Crystal record: NbV2Se4Te2 (P3m1)

This crystal was built from NbMo2Se4Te2 (P3m1) by replacing Mo by V.

How was it computed?
The geometry is from rev-vdW-DF2 (VASP, 500 eV cutoff) under symmetry constraints. Single-point runs followed with the hybrid HSE06+D3(BJ) (VASP) and r2SCAN+D3(BJ) (GPAW).

Computing times, on virtual CPUs of a shared Intel Xeon server
Method | k-points | One run
rev-vdW-DF2 (VASP) | 11×11×2 | not given
r2SCAN+D3(BJ) (GPAW) | 11×11×2 | 7.9 min on 8 CPUs
TM (VASP) | 11×11×2 | not given
HSE06+D3(BJ) (VASP) | 10×10×2 | not given
PBEsol+DMFT (w2dynamics) | 12×12×2 | not given
One run is the wall time to compute the 9-atom cell from scratch, at fixed geometry with those k-points, plus any analysis of its bands, orbitals and charges, which differs between methods. HSE06+D3(BJ) (VASP) takes its exact exchange from every second k-point along each axis. DMFT's k-points and times are for primitive cells, which can have fewer atoms, and one run covers its bands and all the iterations of its loop.

A machine-learned potential finds that this structure, once disturbed, distorts and gains at least 14 meV per atom. HSE06+D3(BJ) tends to make a metal's bands too wide and its moments too large, so a GGA is often nearer to measurement. The density of states is a broadened average over interpolated bands, and can be 20% or more from the value at the Fermi level itself. The spins were started parallel, and another order may lie lower.

Where are the atoms?
data_NbV2Se4Te2
_symmetry_space_group_name_H-M 'P3m1'
_symmetry_Int_Tables_number 156
_cell_length_a 3.401
_cell_length_b 3.401
_cell_length_c 20.458
_cell_angle_alpha 90
_cell_angle_beta 90
_cell_angle_gamma 120
loop_
_atom_site_label
_atom_site_fract_x
_atom_site_fract_y
_atom_site_fract_z
Se1 0 0 0.5898
Se2 0 0 0.7433
Se3 0.3333 0.6667 0.2853
Se4 0.3333 0.6667 0.4391
Nb1 0 0 0.9987
V1 0 0 0.3625
V2 0.3333 0.6667 0.6664
Te1 0.3333 0.6667 0.0961
Te2 0.3333 0.6667 0.9014

What does the calculation predict?
Formation energy (eV/atom): rev-vdW-DF2 gives −0.571
Spin moment per atom (μB): rev-vdW-DF2 gives 0.26, HSE06+D3(BJ) gives 0.35, r2SCAN+D3(BJ) gives 0.13
Volume per atom (Å³): rev-vdW-DF2 gives 22.78
Density of states at E_F (states/eV per atom): rev-vdW-DF2 gives 0.77, HSE06+D3(BJ) gives 0.14, r2SCAN+D3(BJ) gives 0.38

It has no band gap in rev-vdW-DF2, and the states at the Fermi level are mainly V d, Nb d and Te p. It has none in HSE06+D3(BJ) either. Dynamical mean-field theory (PBEsol+DMFT in w2dynamics; U = 3 eV and J = 0.48 eV on Nb d; U = 4.9 eV and J = 0.64 eV on V d; a static U of 3 eV on Se p and 2 eV on Te p) describes the paramagnet at 600 K. Such results depend on U and J, and some true Mott insulators stay metals. The paramagnet is a metal whose quasiparticles are damped, so its mass enhancement is rough. It has a mass enhancement of 1.5 and no large unscreened d moment.